Relaxed structures: CsO2

Biaxial strain was applied to CsO2 in the (110) plane. Positive strain is tensile. The atoms and the rest of the lattice relaxed, so that the only stress is the imposed one.

CsO2 (I4/mmm), +1% biaxial strain in the (110) plane, relaxed in r2SCAN:
{"group": "Fmmm", "cell": {"a": 6.161, "b": 6.241, "c": 7.313}, "sites": [["Cs", "4a", 0, 0, 0], ["O", "8i", 0, 0, 0.4091]]}

CsO2 (I4/mmm), +1% biaxial strain in the (110) plane, relaxed in PBEsol:
{"group": "Fmmm", "cell": {"a": 6.095, "b": 6.175, "c": 7.205}, "sites": [["Cs", "4a", 0, 0, 0], ["O", "8i", 0, 0, 0.4079]]}

CsO2 (I4/mmm), +2% biaxial strain in the (110) plane, relaxed in r2SCAN:
{"group": "Fmmm", "cell": {"a": 6.143, "b": 6.302, "c": 7.385}, "sites": [["Cs", "4a", 0, 0, 0], ["O", "8i", 0, 0, 0.41]]}

CsO2 (I4/mmm), +2% biaxial strain in the (110) plane, relaxed in PBEsol:
{"group": "Fmmm", "cell": {"a": 6.076, "b": 6.236, "c": 7.277}, "sites": [["Cs", "4a", 0, 0, 0], ["O", "8i", 0, 0, 0.4087]]}

CsO2 (I4/mmm), +3% biaxial strain in the (110) plane, relaxed in r2SCAN:
{"group": "Fmmm", "cell": {"a": 6.125, "b": 6.364, "c": 7.458}, "sites": [["Cs", "4a", 0, 0, 0], ["O", "8i", 0, 0, 0.4108]]}

CsO2 (I4/mmm), +3% biaxial strain in the (110) plane, relaxed in PBEsol:
{"group": "Fmmm", "cell": {"a": 6.055, "b": 6.298, "c": 7.348}, "sites": [["Cs", "4a", 0, 0, 0], ["O", "8i", 0, 0, 0.4095]]}

CsO2 (I4/mmm), +3% biaxial strain in the (110) plane, other dimensions held, relaxed in r2SCAN:
{"group": "Fmmm", "cell": {"a": 6.179, "b": 6.364, "c": 7.458}, "sites": [["Cs", "4a", 0, 0, 0], ["O", "8i", 0, 0, 0.4108]]}

CsO2 (I4/mmm), +3% biaxial strain in the (110) plane, other dimensions held, relaxed in PBEsol:
{"group": "Fmmm", "cell": {"a": 6.114, "b": 6.298, "c": 7.348}, "sites": [["Cs", "4a", 0, 0, 0], ["O", "8i", 0, 0, 0.4095]]}
